Crystal record: Li3AgSi2O6 (P21)

This crystal was modelled from Ag2GeO3 (P212121) by replacing 75% of the Ag by Li in an ordered pattern, then replacing Ge by Si.

We optimised the atoms and lattice with plane-wave r2SCAN, keeping the symmetry. For comparison we relaxed it with the hybrid HSE06 and PBEsol.

Computing times, on virtual CPUs of a shared Intel Xeon server
Method | k-points | One run
r2SCAN | 7×5×3 | 3.5 min on 1 CPU
PBEsol | 7×5×3 | 2.8 min on 1 CPU
r2SCAN (second run) | 7×5×3 | 2.2 min on 1 CPU
HSE06 | 7×5×3 | 2.4 min on 6 CPUs
CAM-B3LYP | 3×2×1 | 96 s on 1 CPU
One run is the wall time to compute the 24-atom cell from scratch, at fixed geometry with those k-points, plus any analysis of its bands, orbitals and charges, which differs between methods.

The crystal is monoclinic, P21 (No. 4), with a = 6.282 Å, b = 4.336 Å, c = 9.661 Å, β = 91.5°. Its sites are O 2a (0.658, 0.167, 0.019), 2a (0.164, 0.797, 0.462), 2a (0.365, 0.162, 0.283), 2a (0.103, 0.334, 0.787), 2a (0.078, 0.253, 0.061), 2a (0.412, 0.268, 0.551); Si 2a (0.627, 0.494, 0.569), 2a (0.878, 0.003, 0.065); Li 2a (0.131, 0.529, 0.269), 2a (0.116, 0.456, 0.589), 2a (0.380, 0.043, 0.089); Ag 2a (0.626, 0.495, 0.222).

Property | Method and value
Band gap (eV) | r2SCAN gives 2.64, HSE06 gives 3.82, PBEsol gives 2.12
Formation energy (eV/atom) | r2SCAN gives −2.364, HSE06 gives −2.265, PBEsol gives −2.221
Volume per atom (Å³) | r2SCAN gives 10.96, HSE06 gives 11.04, PBEsol gives 10.96
Harmonic-mean electron mass (m_e) | r2SCAN gives 0.557, PBEsol gives 0.560

In r2SCAN the gap is indirect; the valence edge is mainly Ag d and O p; the conduction edge is mainly Li s, Ag s and O s. CAM-B3LYP typically makes a semiconductor's gap 2.5 eV too wide. The hybrid CAM-B3LYP in a DFT program disagrees on the band gap, giving 7.05 eV.

At 0 K, the machine-learned potential SevenNet-0 finds no imaginary vibration in a supercell of 48 atoms.